Magnetic moments of Cs2VO3 (Cmcm)

The starting structure is that of Cs2SnO3 (Cmcm), with Sn replaced by V.

VASP relaxed the atoms and the lattice in PBE+U, with PBE PAW potentials (O, V_pv, Cs_sv), a 520 eV cutoff, Gaussian smearing of 0.05 eV, U = 3.25 eV on V d and 4×4×4 k-points along the computed cell's own vectors. r2SCAN was run once at that geometry, with no U, from the same starting spins. The spins are collinear and spin–orbit coupling is left out, so no moment has an orbital part. An atom's moment is the part within a sphere round it, so the atoms' moments needn't add up to the cell's. In a test, such moments on V to Ni lay typically 0.2 to 0.4 μB from measured ordered moments. In a test, a search of spin orders like the one below ended with antiparallel spins for three in four known antiferromagnets, and with parallel ones for seven in eight ferromagnets.

Computing times, on virtual CPUs of a shared server
Method | k-points | Work | Runs | Total CPU time
PBE+U (VASP) | 4×4×4 | 1 cell of 12 atoms, relaxed | 5 | 2 h
r2SCAN (VASP) | 4×4×4 | 1 cell of 12 atoms, fixed geometry | 1 | 16 min
A total includes any relaxation, mostly from another method's geometry, and further runs for band edges, spin states, other properties or references, whose cells and meshes can differ.

The PBE+U formation energy is against the pure elements, each relaxed by the same method but with no U on V. It includes the fitted corrections of Wang et al. (2021) that the Materials Project uses: −0.687 eV for each O and −1.700 eV for each V. In a test on known compounds, such values lay typically 0.05 eV per atom from measured enthalpies, and over 0.18 in one case of ten. It doesn't show whether the crystal is stable against other compounds.

The crystal is orthorhombic, Cmcm (No. 63), with a = 11.141 Å, b = 7.784 Å, c = 5.612 Å. These and the sites are of the conventional cell, and the computed one has 12 atoms.

Element | Site | Position | Spin moment in PBE+U (μB) | Spin moment in r2SCAN (μB)
O | 8e | 0.1122, 0, 0 | −0.02 | −0.02
O | 4c | 0, 0.3058, 1/4 | −0.06 | −0.06
V | 4c | 0, 0.0804, 1/4 | 1.07 | 1.04
Cs | 8g | 0.3363, 0.1582, 1/4 | 0.00 | 0.00

Net spin moment of the 12-atom cell: PBE+U gives 2.00 μB, r2SCAN gives 2.00 μB
Formation energy: PBE+U gives −2.207 eV/atom
Volume: PBE+U gives 20.28 Å³ per atom

In PBE+U the state given has parallel spins, and a gap at the computed k-points. Its spins started with sizes of 3 μB on V. The crystal was first relaxed from a start with parallel spins, and two other patterns of signs were then tried at that geometry. The first state is the one given. The nearest other had antiparallel spins that cancel, and lay within 1 meV per atom of V of it, above or below. So small a difference leaves the true order open. The relaxation kept the symmetry of the atoms and their starting spins. Any distortions of under 0.02 Å were then averaged out.